Relaxed structures: H2FeO2

Sheets with different numbers of (0001) layers were taken from layered H2FeO2, stacked as in the bulk. Indices refer to the conventional cell of the ordered crystal (P-3m1). Each sheet stands free in vacuum, and its atoms and in-plane lattice relaxed.

A sheet of H2FeO2 (P-3m1), 1 layer, spin-polarized, relaxed in rev-vdW-DF2 (VASP):
5
Lattice="3.1113 0 0 -1.5557 2.6945 0 0 0 17.1358" pbc="T T F"
H 0 1.796 6.482
O 0 1.796 7.458
Fe 0 0 8.568
O 1.556 0.898 9.678
H 1.556 0.898 10.653

A sheet of H2FeO2 (P-3m1), 2 layers, spin-polarized, relaxed in rev-vdW-DF2 (VASP):
10
Lattice="3.1378 0 0 -1.5689 2.7174 0 0 0 21.7487" pbc="T T F"
H 0 1.812 6.455
O 0 1.812 7.43
Fe 0 0 8.523
O 1.569 0.906 9.635
H 1.569 0.906 10.614
H 0 1.812 11.134
O 0 1.812 12.113
Fe 0 0 13.226
O 1.569 0.906 14.319
H 1.569 0.906 15.293

A sheet of H2FeO2 (P-3m1), 3 layers, spin-polarized, relaxed in rev-vdW-DF2 (VASP):
15
Lattice="3.1483 0 0 -1.5741 2.7265 0 0 0 26.3616" pbc="T T F"
H 0 1.818 6.447
O 0 1.818 7.422
Fe 0 0 8.509
O 1.574 0.909 9.616
H 1.574 0.909 10.595
H 0 1.818 11.1
O 0 1.818 12.08
Fe 0 0 13.181
O 1.574 0.909 14.282
H 1.574 0.909 15.261
H 0 1.818 15.766
O 0 1.818 16.745
Fe 0 0 17.853
O 1.574 0.909 18.94
H 1.574 0.909 19.914
